Ge3S2Se (P-3m1)

This crystal was derived from Pb3S2Se (P-3m1; itself made from PbS by substitution) by replacing Pb by Ge.

PBEsol: plane-wave DFT (Quantum ESPRESSO), gave the structure
PET-OMAD-S: machine-learned potential, relaxed for itself

Computing times, on virtual CPUs of a shared server
Method | k-points | One run
PBEsol (Quantum ESPRESSO) | 8×8×2 | 2.7 min on 8 CPUs
SCAN (GPAW) | 8×8×2 | not given
HSE06 (VASP) | 5×5×1 | not given
PET-OMAD-S | n/a | under 1 s on 1 CPU
One run is the wall time to compute the 12-atom cell from scratch, at fixed geometry with those k-points, plus any analysis of its bands, orbitals and charges, which differs between methods.

A machine-learned potential finds that this structure, once disturbed, distorts and gains at least 29 meV per atom. The formation energy's elemental references include the S8 molecule.

The crystal is trigonal (P-3m1). Its primitive cell in POSCAR format:
Ge3S2Se
1.0
-1.9131 -3.3135 0
3.8261 0 0
0 0 18.7296
S Se Ge
4 2 6
Direct
0 0 0.2572
0 0 0.7428
0.6667 0.3333 0.5811
0.3333 0.6667 0.4189
0.6667 0.3333 0.0883
0.3333 0.6667 0.9117
0.6667 0.3333 0.3379
0.3333 0.6667 0.1763
0 0 0
0.6667 0.3333 0.8237
0.3333 0.6667 0.6621
0 0 0.5

At 0 K, PET-OMAD-S finds it unstable, with imaginary vibration at the zone centre (down to 87i cm⁻¹).

Method | Formation energy (eV/atom) | Volume per atom (Å³) | Bulk modulus (GPa)
PBEsol | −0.266 | 19.79 | n/a
PET-OMAD-S | −0.263 | 19.82 | 69

It has no band gap in PBEsol. mBJ in the program VASP has no result, as it failed a test of convergence.